Relaxed structures: Ag4Cu3

One point defect at a time was put into Ag4Cu3: Cu vacancy (site 2 of 3); Ag vacancy (next to 8 Ag and 5 Cu); O interstitial. The perfect cell has 35 atoms. Its lattice was held, and the atoms relaxed.

Ag4Cu3 (I4mm), relaxed in r2SCAN:
{"group": "I4mm", "cell": {"a": 2.852, "c": 25.466}, "sites": [["Ag", "2a", 0, 0, 0.1254], ["Ag", "2a", 0, 0, 0.2904], ["Ag", "2a", 0, 0, 0.43], ["Ag", "2a", 0, 0, 0.7078], ["Cu", "2a", 0, 0, 0], ["Cu", "2a", 0, 0, 0.5554], ["Cu", "2a", 0, 0, 0.8602]]}

Ag4Cu3 (I4mm), relaxed in PBEsol:
{"group": "I4mm", "cell": {"a": 2.824, "c": 25.283}, "sites": [["Ag", "2a", 0, 0, 0.1263], ["Ag", "2a", 0, 0, 0.2898], ["Ag", "2a", 0, 0, 0.4296], ["Ag", "2a", 0, 0, 0.708], ["Cu", "2a", 0, 0, 0.5563], ["Cu", "2a", 0, 0, 0.8596], ["Cu", "2a", 0, 0, 0.9997]]}

A neutral Cu vacancy (site 2 of 3) in Ag4Cu3 (I4mm), 35-atom cell, relaxed in r2SCAN:
{"group": "I4", "cell": {"a": 6.377, "c": 25.466}, "sites": [["Ag", "2a", 0, 0, 0.0883], ["Ag", "2a", 0, 0, 0.233], ["Ag", "2a", 0, 0, 0.5093], ["Ag", "2a", 0, 0, 0.9261], ["Ag", "8c", 0.0953, 0.7042, 0.5935], ["Ag", "8c", 0.0969, 0.7041, 0.7271], ["Ag", "8c", 0.0991, 0.7001, 0.4254], ["Ag", "8c", 0.102, 0.6987, 0.0088], ["Cu", "2a", 0, 0, 0.3537], ["Cu", "2a", 0, 0, 0.799], ["Cu", "8c", 0.0892, 0.7105, 0.1603], ["Cu", "8c", 0.1017, 0.6944, 0.299], ["Cu", "8c", 0.1018, 0.7012, 0.8552]]}

A neutral Cu vacancy (site 2 of 3) in Ag4Cu3 (I4mm), 35-atom cell, relaxed in PBEsol:
{"group": "I4", "cell": {"a": 6.314, "c": 25.283}, "sites": [["Ag", "2a", 0, 0, 0.327], ["Ag", "2a", 0, 0, 0.488], ["Ag", "2a", 0, 0, 0.6322], ["Ag", "2a", 0, 0, 0.9093], ["Ag", "8c", 0.0957, 0.7041, 0.9927], ["Ag", "8c", 0.097, 0.7041, 0.1268], ["Ag", "8c", 0.0993, 0.7, 0.8263], ["Ag", "8c", 0.1018, 0.6988, 0.409], ["Cu", "2a", 0, 0, 0.1987], ["Cu", "2a", 0, 0, 0.7547], ["Cu", "8c", 0.0902, 0.7092, 0.5598], ["Cu", "8c", 0.1015, 0.7009, 0.256], ["Cu", "8c", 0.1016, 0.6948, 0.6986]]}

A neutral Ag vacancy (next to 8 Ag and 5 Cu) in Ag4Cu3 (I4mm), 35-atom cell, relaxed in r2SCAN:
{"group": "I4", "cell": {"a": 6.377, "c": 25.466}, "sites": [["Ag", "2a", 0, 0, 0.1065], ["Ag", "2a", 0, 0, 0.6893], ["Ag", "2a", 0, 0, 0.8311], ["Ag", "8c", 0.0988, 0.7018, 0.6061], ["Ag", "8c", 0.1007, 0.6993, 0.3302], ["Ag", "8c", 0.1009, 0.7003, 0.1895], ["Ag", "8c", 0.1045, 0.6966, 0.025], ["Cu", "2a", 0, 0, 0.2599], ["Cu", "2a", 0, 0, 0.3992], ["Cu", "2a", 0, 0, 0.9565], ["Cu", "8c", 0.0979, 0.7099, 0.4569], ["Cu", "8c", 0.0982, 0.6981, 0.9017], ["Cu", "8c", 0.0995, 0.7006, 0.7599]]}

A neutral Ag vacancy (next to 8 Ag and 5 Cu) in Ag4Cu3 (I4mm), 35-atom cell, relaxed in PBEsol:
{"group": "I4", "cell": {"a": 6.314, "c": 25.283}, "sites": [["Ag", "2a", 0, 0, 0.0307], ["Ag", "2a", 0, 0, 0.3067], ["Ag", "2a", 0, 0, 0.8888], ["Ag", "8c", 0.0987, 0.702, 0.8062], ["Ag", "8c", 0.1008, 0.6993, 0.5298], ["Ag", "8c", 0.1009, 0.7002, 0.3889], ["Ag", "8c", 0.1037, 0.6969, 0.2258], ["Cu", "2a", 0, 0, 0.1573], ["Cu", "2a", 0, 0, 0.4594], ["Cu", "2a", 0, 0, 0.5988], ["Cu", "8c", 0.0976, 0.7104, 0.6579], ["Cu", "8c", 0.0982, 0.698, 0.1014], ["Cu", "8c", 0.0996, 0.7003, 0.9594]]}

A neutral O interstitial in Ag4Cu3 (I4mm), 35-atom cell, relaxed in r2SCAN:
{"group": "I4", "cell": {"a": 6.377, "c": 25.466}, "sites": [["Ag", "2a", 0, 0, 0.1359], ["Ag", "2a", 0, 0, 0.2835], ["Ag", "2a", 0, 0, 0.4559], ["Ag", "2a", 0, 0, 0.7155], ["Ag", "8c", 0.0957, 0.7009, 0.6323], ["Ag", "8c", 0.1005, 0.7003, 0.7974], ["Ag", "8c", 0.1037, 0.701, 0.9387], ["Ag", "8c", 0.104, 0.6933, 0.2132], ["Cu", "2a", 0, 0, 0.0077], ["Cu", "2a", 0, 0, 0.5613], ["Cu", "2a", 0, 0, 0.8681], ["Cu", "8c", 0.0983, 0.691, 0.3681], ["Cu", "8c", 0.1004, 0.6802, 0.5115], ["Cu", "8c", 0.1052, 0.7108, 0.0658], ["O", "2a", 0, 0, 0.3699]]}

A neutral O interstitial in Ag4Cu3 (I4mm), 35-atom cell, relaxed in PBEsol:
{"group": "I4", "cell": {"a": 6.314, "c": 25.283}, "sites": [["Ag", "2a", 0, 0, 0.1199], ["Ag", "2a", 0, 0, 0.2674], ["Ag", "2a", 0, 0, 0.4387], ["Ag", "2a", 0, 0, 0.699], ["Ag", "8c", 0.0959, 0.7011, 0.6164], ["Ag", "8c", 0.1015, 0.7002, 0.7801], ["Ag", "8c", 0.1037, 0.6937, 0.1967], ["Ag", "8c", 0.1048, 0.7009, 0.9217], ["Cu", "2a", 0, 0, 0.5451], ["Cu", "2a", 0, 0, 0.8509], ["Cu", "2a", 0, 0, 0.9908], ["Cu", "8c", 0.0993, 0.6903, 0.3509], ["Cu", "8c", 0.1011, 0.68, 0.4945], ["Cu", "8c", 0.105, 0.7102, 0.0499], ["O", "2a", 0, 0, 0.3532]]}
